Computed properties of SrMg2Cu (Cmcm)

This crystal was derived from SrMg2Au (Cmcm) by replacing Au by Cu.

Method
VASP relaxed the cell in r2SCAN, with PBE PAW potentials (Mg, Cu, Sr_sv), a 500 eV cutoff, Gaussian smearing of 0.1 eV. A copy was also relaxed with PBEsol (GPAW) and the machine-learned potential PET-MAD-S 1.6.

Computing times, on virtual CPUs of a shared AMD EPYC server
Method | k-points | One run
r2SCAN (VASP) | 10×10×5 | not given
r2SCAN (GPAW) | 10×10×5 | 11 min on 8 CPUs
PBEsol (GPAW) | 10×10×5 | 3.5 min on 8 CPUs
PET-MAD-S 1.6 | n/a | under 1 s on 1 CPU
One run is the wall time to compute the 8-atom cell from scratch, at fixed geometry with those k-points, plus any analysis of its bands, orbitals and charges, which differs between methods.

The density of states is a broadened average over interpolated bands, and can be 20% or more from the value at the Fermi level itself. The k-mesh alone can make changes of about 3% in the density of states, so its trend here is hardly resolved.

Properties
Method | Formation energy (eV/atom) | Volume per atom (Å³) | Bulk modulus (GPa) | Density of states within 0.4 eV of E_F (states/eV per atom)
r2SCAN | −0.092 | 25.26 | n/a | 0.52
PBEsol | −0.097 | 24.44 | n/a | 0.55
PET-MAD-S 1.6 | −0.096 | 25.34 | 32 | n/a

It has no band gap in r2SCAN.

Stability
At 0 K, PET-MAD-S 1.6 finds no imaginary vibration in a supercell of 64 atoms.

Structure
The crystal is orthorhombic (Cmcm). Its primitive cell in POSCAR format:
SrMg2Cu
1.0
2.1604 -5.6533 0
2.1604 5.6533 0
0 0 8.2721
Mg Sr Cu
4 2 2
Direct
0.6656 0.3344 0.0599
0.3344 0.6656 0.9401
0.3344 0.6656 0.5599
0.6656 0.3344 0.4401
0.9497 0.0503 0.25
0.0503 0.9497 0.75
0.2307 0.7693 0.25
0.7693 0.2307 0.75